Relaxed structures: Sc2AlN3

Biaxial strain was applied to Sc2AlN3 in the (001) plane. Positive strain is tensile. Indices refer to the conventional cell of the ordered crystal (Immm). On the cubic axes of the simpler crystal in which Al and Sc aren't told apart, (001) is of the type {110}. The atoms and the rest of the lattice relaxed, so that the only stress is the imposed one.

Sc2AlN3 (Immm), relaxed in MS2 (VASP):
{"group": "Immm", "cell": {"a": 3.071, "b": 4.45, "c": 9.197}, "sites": [["Al", "2c", 0, 0, 0.5], ["N", "2b", 0, 0.5, 0.5], ["N", "4j", 0, 0.5, 0.1546], ["Sc", "4i", 0, 0, 0.1665]]}

Sc2AlN3 (Immm), -0.5% biaxial strain in the (001) plane, relaxed in r2SCAN (our DFT code):
{"group": "Immm", "cell": {"a": 3.052, "b": 4.414, "c": 9.21}, "sites": [["Al", "2c", 0, 0, 0.5], ["N", "2b", 0, 0.5, 0.5], ["N", "4j", 0, 0.5, 0.155], ["Sc", "4i", 0, 0, 0.1661]]}

Sc2AlN3 (Immm), -0.5% biaxial strain in the (001) plane, relaxed in PBEsol (our DFT code):
{"group": "Immm", "cell": {"a": 3.043, "b": 4.391, "c": 9.167}, "sites": [["Al", "2c", 0, 0, 0.5], ["N", "2b", 0, 0.5, 0.5], ["N", "4j", 0, 0.5, 0.156], ["Sc", "4i", 0, 0, 0.1663]]}

Sc2AlN3 (Immm), -0.5% biaxial strain in the (001) plane, relaxed in MS2 (VASP):
{"group": "Immm", "cell": {"a": 3.056, "b": 4.428, "c": 9.217}, "sites": [["Al", "2c", 0, 0, 0.5], ["N", "2b", 0, 0.5, 0.5], ["N", "4j", 0, 0.5, 0.1545], ["Sc", "4i", 0, 0, 0.1664]]}

Sc2AlN3 (Immm), +0.5% biaxial strain in the (001) plane, relaxed in r2SCAN (our DFT code):
{"group": "Immm", "cell": {"a": 3.082, "b": 4.459, "c": 9.172}, "sites": [["Al", "2c", 0, 0, 0.5], ["N", "2b", 0, 0.5, 0.5], ["N", "4j", 0, 0.5, 0.1552], ["Sc", "4i", 0, 0, 0.1663]]}

Sc2AlN3 (Immm), +0.5% biaxial strain in the (001) plane, relaxed in PBEsol (our DFT code):
{"group": "Immm", "cell": {"a": 3.073, "b": 4.435, "c": 9.127}, "sites": [["Al", "2c", 0, 0, 0.5], ["N", "2b", 0, 0.5, 0.5], ["N", "4j", 0, 0.5, 0.1562], ["Sc", "4i", 0, 0, 0.1666]]}

Sc2AlN3 (Immm), +0.5% biaxial strain in the (001) plane, relaxed in MS2 (VASP):
{"group": "Immm", "cell": {"a": 3.087, "b": 4.473, "c": 9.177}, "sites": [["Al", "2c", 0, 0, 0.5], ["N", "2b", 0, 0.5, 0.5], ["N", "4j", 0, 0.5, 0.1547], ["Sc", "4i", 0, 0, 0.1666]]}

Sc2AlN3 (Immm), +1% biaxial strain in the (001) plane, relaxed in r2SCAN (our DFT code):
{"group": "Immm", "cell": {"a": 3.098, "b": 4.481, "c": 9.154}, "sites": [["Al", "2c", 0, 0, 0.5], ["N", "2b", 0, 0.5, 0.5], ["N", "4j", 0, 0.5, 0.1553], ["Sc", "4i", 0, 0, 0.1664]]}

Sc2AlN3 (Immm), +1% biaxial strain in the (001) plane, relaxed in PBEsol (our DFT code):
{"group": "Immm", "cell": {"a": 3.089, "b": 4.457, "c": 9.108}, "sites": [["Al", "2c", 0, 0, 0.5], ["N", "2b", 0, 0.5, 0.5], ["N", "4j", 0, 0.5, 0.1562], ["Sc", "4i", 0, 0, 0.1667]]}

Sc2AlN3 (Immm), +1% biaxial strain in the (001) plane, relaxed in MS2 (VASP):
{"group": "Immm", "cell": {"a": 3.102, "b": 4.495, "c": 9.158}, "sites": [["Al", "2c", 0, 0, 0.5], ["N", "2b", 0, 0.5, 0.5], ["N", "4j", 0, 0.5, 0.1548], ["Sc", "4i", 0, 0, 0.1668]]}

Sc2AlN3 (Immm), +1% biaxial strain in the (001) plane, other dimensions held, relaxed in r2SCAN (our DFT code):
{"group": "Immm", "cell": {"a": 3.098, "b": 4.481, "c": 9.191}, "sites": [["Al", "2c", 0, 0, 0.5], ["N", "2b", 0, 0.5, 0.5], ["N", "4j", 0, 0.5, 0.1553], ["Sc", "4i", 0, 0, 0.1662]]}

Sc2AlN3 (Immm), +1% biaxial strain in the (001) plane, other dimensions held, relaxed in PBEsol (our DFT code):
{"group": "Immm", "cell": {"a": 3.089, "b": 4.457, "c": 9.147}, "sites": [["Al", "2c", 0, 0, 0.5], ["N", "2b", 0, 0.5, 0.5], ["N", "4j", 0, 0.5, 0.1563], ["Sc", "4i", 0, 0, 0.1665]]}

Sc2AlN3 (Immm), +1% biaxial strain in the (001) plane, other dimensions held, relaxed in MS2 (VASP):
{"group": "Immm", "cell": {"a": 3.102, "b": 4.495, "c": 9.197}, "sites": [["Al", "2c", 0, 0, 0.5], ["N", "2b", 0, 0.5, 0.5], ["N", "4j", 0, 0.5, 0.1548], ["Sc", "4i", 0, 0, 0.1666]]}
